Relaxed structures: Sn2GeS3Se3

In Sn2GeS3Se3, one S atom in 12 (site 2 of 3) was replaced by As or Br. All runs used one cell of 36 atoms, in which the atoms and the lattice relaxed.

Sn2GeS3Se3 (P3m1), relaxed in BEEF-vdW (VASP):
{"group": "P3m1", "cell": {"a": 3.732, "c": 19.698}, "sites": [["Ge", "1a", 0, 0, 0.3309], ["S", "1c", "2/3", "1/3", 0.2624], ["S", "1c", "2/3", "1/3", 0.5858], ["S", "1c", "2/3", "1/3", 0.9249], ["Se", "1b", "1/3", "2/3", 0.0836], ["Se", "1b", "1/3", "2/3", 0.4063], ["Se", "1b", "1/3", "2/3", 0.7446], ["Sn", "1a", 0, 0, 0.0003], ["Sn", "1a", 0, 0, 0.6612]]}

Sn2GeS3Se3 (P3m1), relaxed in LDA (CP2K):
{"group": "P3m1", "cell": {"a": 3.64, "c": 17.451}, "sites": [["Ge", "1a", 0, 0, 0.6702], ["S", "1c", "2/3", "1/3", 0.0807], ["S", "1c", "2/3", "1/3", 0.4252], ["S", "1c", "2/3", "1/3", 0.7466], ["Se", "1b", "1/3", "2/3", 0.2489], ["Se", "1b", "1/3", "2/3", 0.5869], ["Se", "1b", "1/3", "2/3", 0.9044], ["Sn", "1a", 0, 0, 0.3408], ["Sn", "1a", 0, 0, 0.9963]]}

As substituting for S (site 2 of 3) in Sn2GeS3Se3 (P3m1), 1 in 12, relaxed in r2SCAN+D3(BJ) (our DFT code):
{"group": "P3m1", "cell": {"a": 7.373, "c": 18.272}, "sites": [["As", "1a", 0, 0, 0.4887], ["Ge", "1c", "2/3", "1/3", 0.3136], ["Ge", "3d", 0.1689, 0.3379, 0.3334], ["S", "1a", 0, 0, 0.2637], ["S", "1a", 0, 0, 0.922], ["S", "3d", 0.0049, 0.5025, 0.5831], ["S", "3d", 0.0056, 0.5028, 0.2573], ["S", "3d", 0.5, 0, 0.9219], ["Se", "1b", "1/3", "2/3", 0.0901], ["Se", "1b", "1/3", "2/3", 0.4143], ["Se", "1b", "1/3", "2/3", 0.7528], ["Se", "3d", 0.3304, 0.1652, 0.4219], ["Se", "3d", 0.3332, 0.1666, 0.0904], ["Se", "3d", 0.3396, 0.1698, 0.754], ["Sn", "1c", "2/3", "1/3", 0.0021], ["Sn", "1c", "2/3", "1/3", 0.6618], ["Sn", "3d", 0.1667, 0.3334, 0.0022], ["Sn", "3d", 0.1676, 0.3353, 0.6661]]}

As substituting for S (site 2 of 3) in Sn2GeS3Se3 (P3m1), 1 in 12, relaxed in rVV10 (our DFT code):
{"group": "P3m1", "cell": {"a": 7.587, "c": 17.876}, "sites": [["As", "1a", 0, 0, 0.4937], ["Ge", "1c", "2/3", "1/3", 0.3099], ["Ge", "3d", 0.1697, 0.3393, 0.3311], ["S", "1a", 0, 0, 0.2586], ["S", "1a", 0, 0, 0.9186], ["S", "3d", 0.0063, 0.5032, 0.5794], ["S", "3d", 0.0063, 0.5032, 0.2515], ["S", "3d", 0.5006, 0.0011, 0.9185], ["Se", "1b", "1/3", "2/3", 0.0936], ["Se", "1b", "1/3", "2/3", 0.4166], ["Se", "1b", "1/3", "2/3", 0.7597], ["Se", "3d", 0.3299, 0.165, 0.4263], ["Se", "3d", 0.3326, 0.1663, 0.0943], ["Se", "3d", 0.3402, 0.1701, 0.7575], ["Sn", "1c", "2/3", "1/3", 0.0027], ["Sn", "1c", "2/3", "1/3", 0.6601], ["Sn", "3d", 0.1666, 0.3333, 0.0021], ["Sn", "3d", 0.1702, 0.3405, 0.6681]]}

As substituting for S (site 2 of 3) in Sn2GeS3Se3 (P3m1), 1 in 12, relaxed in BEEF-vdW (VASP):
{"group": "P3m1", "cell": {"a": 7.53, "c": 19.726}, "sites": [["As", "1a", 0, 0, 0.4794], ["Ge", "1c", "2/3", "1/3", 0.3143], ["Ge", "3d", 0.1696, 0.3391, 0.3329], ["S", "1a", 0, 0, 0.2683], ["S", "1a", 0, 0, 0.9277], ["S", "3d", 0.0045, 0.5023, 0.5888], ["S", "3d", 0.006, 0.503, 0.2616], ["S", "3d", 0.5, 0.0001, 0.9277], ["Se", "1b", "1/3", "2/3", 0.0852], ["Se", "1b", "1/3", "2/3", 0.4097], ["Se", "1b", "1/3", "2/3", 0.7488], ["Se", "3d", 0.3283, 0.1641, 0.4184], ["Se", "3d", 0.3332, 0.1666, 0.0854], ["Se", "3d", 0.3414, 0.1707, 0.7495], ["Sn", "1c", "2/3", "1/3", 0.0027], ["Sn", "1c", "2/3", "1/3", 0.6623], ["Sn", "3d", 0.1667, 0.3334, 0.0026], ["Sn", "3d", 0.1689, 0.3378, 0.6671]]}

As substituting for S (site 2 of 3) in Sn2GeS3Se3 (P3m1), 1 in 12, relaxed in HSE06+D3(BJ) (our DFT code):
{"group": "P3m1", "cell": {"a": 7.288, "c": 17.51}, "sites": [["As", "1a", 0, 0, 0.4962], ["Ge", "1c", "2/3", "1/3", 0.3145], ["Ge", "3d", 0.1688, 0.3376, 0.3341], ["S", "1a", 0, 0, 0.2622], ["S", "1a", 0, 0, 0.9182], ["S", "3d", 0.0049, 0.5025, 0.5792], ["S", "3d", 0.0069, 0.5034, 0.2557], ["S", "3d", 0.5001, 0.0001, 0.918], ["Se", "1b", "1/3", "2/3", 0.0926], ["Se", "1b", "1/3", "2/3", 0.4177], ["Se", "1b", "1/3", "2/3", 0.7549], ["Se", "3d", 0.331, 0.1655, 0.425], ["Se", "3d", 0.3332, 0.1666, 0.093], ["Se", "3d", 0.3394, 0.1697, 0.7562], ["Sn", "1c", "2/3", "1/3", 0.0013], ["Sn", "1c", "2/3", "1/3", 0.6606], ["Sn", "3d", 0.1667, 0.3335, 0.0014], ["Sn", "3d", 0.167, 0.3341, 0.6647]]}

As substituting for S (site 2 of 3) in Sn2GeS3Se3 (P3m1), 1 in 12, relaxed in LDA (CP2K):
{"group": "P3m1", "cell": {"a": 7.357, "c": 16.961}, "sites": [["As", "1a", 0, 0, 0.5036], ["Ge", "1c", "2/3", "1/3", 0.3144], ["Ge", "3d", 0.1681, 0.3361, 0.3364], ["S", "1a", 0, 0, 0.2613], ["S", "1a", 0, 0, 0.9159], ["S", "3d", 0.0054, 0.5027, 0.5725], ["S", "3d", 0.0062, 0.5031, 0.2542], ["S", "3d", 0.5013, 0.0027, 0.9158], ["Se", "1b", "1/3", "2/3", 0.0958], ["Se", "1b", "1/3", "2/3", 0.4221], ["Se", "1b", "1/3", "2/3", 0.7563], ["Se", "3d", 0.3321, 0.166, 0.0969], ["Se", "3d", 0.3331, 0.1666, 0.4288], ["Se", "3d", 0.3345, 0.1672, 0.7544], ["Sn", "1c", "2/3", "1/3", 0.0037], ["Sn", "1c", "2/3", "1/3", 0.658], ["Sn", "3d", 0.1666, 0.3332, 0.0021], ["Sn", "3d", 0.1699, 0.3397, 0.6619]]}

Br substituting for S (site 2 of 3) in Sn2GeS3Se3 (P3m1), 1 in 12, relaxed in r2SCAN+D3(BJ) (our DFT code):
{"group": "P3m1", "cell": {"a": 7.359, "c": 18.314}, "sites": [["Br", "1a", 0, 0, 0.5692], ["Ge", "1c", "2/3", "1/3", 0.3267], ["Ge", "3d", 0.1666, 0.3332, 0.3281], ["S", "1a", 0, 0, 0.2557], ["S", "1a", 0, 0, 0.9206], ["S", "3d", 0.0043, 0.5022, 0.5831], ["S", "3d", 0.5005, 0.001, 0.9208], ["S", "3d", 0.5007, 0.0013, 0.2552], ["Se", "1b", "1/3", "2/3", 0.0889], ["Se", "1b", "1/3", "2/3", 0.4077], ["Se", "1b", "1/3", "2/3", 0.7592], ["Se", "3d", 0.3329, 0.1664, 0.0892], ["Se", "3d", 0.3331, 0.1666, 0.7506], ["Se", "3d", 0.3362, 0.1681, 0.4074], ["Sn", "1c", "2/3", "1/3", 0.0019], ["Sn", "1c", "2/3", "1/3", 0.6606], ["Sn", "3d", 0.1665, 0.3331, 0.0013], ["Sn", "3d", 0.1737, 0.3473, 0.6675]]}

Br substituting for S (site 2 of 3) in Sn2GeS3Se3 (P3m1), 1 in 12, relaxed in rVV10 (our DFT code):
{"group": "P3m1", "cell": {"a": 7.548, "c": 17.956}, "sites": [["Br", "1a", 0, 0, 0.5651], ["Ge", "1c", "2/3", "1/3", 0.3252], ["Ge", "3d", 0.1669, 0.3339, 0.3272], ["S", "1a", 0, 0, 0.2512], ["S", "1a", 0, 0, 0.9183], ["S", "3d", 0.0011, 0.5005, 0.2502], ["S", "3d", 0.0054, 0.5027, 0.5794], ["S", "3d", 0.501, 0.0019, 0.9184], ["Se", "1b", "1/3", "2/3", 0.0932], ["Se", "1b", "1/3", "2/3", 0.411], ["Se", "1b", "1/3", "2/3", 0.7633], ["Se", "3d", 0.3324, 0.1662, 0.0939], ["Se", "3d", 0.3332, 0.1666, 0.7541], ["Se", "3d", 0.3372, 0.1686, 0.4102], ["Sn", "1c", "2/3", "1/3", 0.0033], ["Sn", "1c", "2/3", "1/3", 0.6596], ["Sn", "3d", 0.1665, 0.333, 0.0021], ["Sn", "3d", 0.1739, 0.3478, 0.6678]]}

Br substituting for S (site 2 of 3) in Sn2GeS3Se3 (P3m1), 1 in 12, relaxed in BEEF-vdW (VASP):
{"group": "P3m1", "cell": {"a": 7.5, "c": 19.695}, "sites": [["Br", "1a", 0, 0, 0.5729], ["Ge", "1c", "2/3", "1/3", 0.3272], ["Ge", "3d", 0.1663, 0.3327, 0.3286], ["S", "1a", 0, 0, 0.2601], ["S", "1a", 0, 0, 0.9251], ["S", "3d", 0.0043, 0.5021, 0.5883], ["S", "3d", 0.5003, 0.0005, 0.9252], ["S", "3d", 0.5012, 0.0024, 0.2598], ["Se", "1b", "1/3", "2/3", 0.0835], ["Se", "1b", "1/3", "2/3", 0.4038], ["Se", "1b", "1/3", "2/3", 0.7543], ["Se", "3d", 0.3331, 0.1666, 0.0837], ["Se", "3d", 0.3333, 0.1667, 0.7461], ["Se", "3d", 0.3363, 0.1682, 0.4036], ["Sn", "1c", "2/3", "1/3", 0.001], ["Sn", "1c", "2/3", "1/3", 0.6611], ["Sn", "3d", 0.1666, 0.3331, 0.0007], ["Sn", "3d", 0.174, 0.348, 0.6675]]}

Br substituting for S (site 2 of 3) in Sn2GeS3Se3 (P3m1), 1 in 12, relaxed in HSE06+D3(BJ) (our DFT code):
{"group": "P3m1", "cell": {"a": 7.276, "c": 17.598}, "sites": [["Br", "1a", 0, 0, 0.5669], ["Ge", "1c", "2/3", "1/3", 0.3257], ["Ge", "3d", 0.1666, 0.3333, 0.3278], ["S", "1a", 0, 0, 0.2534], ["S", "1a", 0, 0, 0.9176], ["S", "3d", 0.0034, 0.5017, 0.5802], ["S", "3d", 0.5004, 0.0009, 0.2527], ["S", "3d", 0.5007, 0.0015, 0.9179], ["Se", "1b", "1/3", "2/3", 0.0919], ["Se", "1b", "1/3", "2/3", 0.41], ["Se", "1b", "1/3", "2/3", 0.7629], ["Se", "3d", 0.3326, 0.1663, 0.0924], ["Se", "3d", 0.3347, 0.1673, 0.7537], ["Se", "3d", 0.3374, 0.1687, 0.4093], ["Sn", "1c", "2/3", "1/3", 0.0022], ["Sn", "1c", "2/3", "1/3", 0.66], ["Sn", "3d", 0.1665, 0.333, 0.0012], ["Sn", "3d", 0.1736, 0.3472, 0.6678]]}

Br substituting for S (site 2 of 3) in Sn2GeS3Se3 (P3m1), 1 in 12, relaxed in LDA (CP2K):
{"group": "P3m1", "cell": {"a": 7.306, "c": 17.455}, "sites": [["Br", "1a", 0, 0, 0.5652], ["Ge", "1c", "2/3", "1/3", 0.3242], ["Ge", "3d", 0.1669, 0.3338, 0.3262], ["S", "1a", 0, 0, 0.2501], ["S", "1a", 0, 0, 0.9182], ["S", "3d", 0.001, 0.5005, 0.2491], ["S", "3d", 0.0053, 0.5027, 0.5794], ["S", "3d", 0.5009, 0.0019, 0.9184], ["Se", "1b", "1/3", "2/3", 0.0941], ["Se", "1b", "1/3", "2/3", 0.4098], ["Se", "1b", "1/3", "2/3", 0.764], ["Se", "3d", 0.3323, 0.1662, 0.0948], ["Se", "3d", 0.3329, 0.1665, 0.7549], ["Se", "3d", 0.3367, 0.1684, 0.4091], ["Sn", "1c", "2/3", "1/3", 0.0042], ["Sn", "1c", "2/3", "1/3", 0.6607], ["Sn", "3d", 0.1665, 0.333, 0.0029], ["Sn", "3d", 0.1739, 0.3478, 0.6685]]}
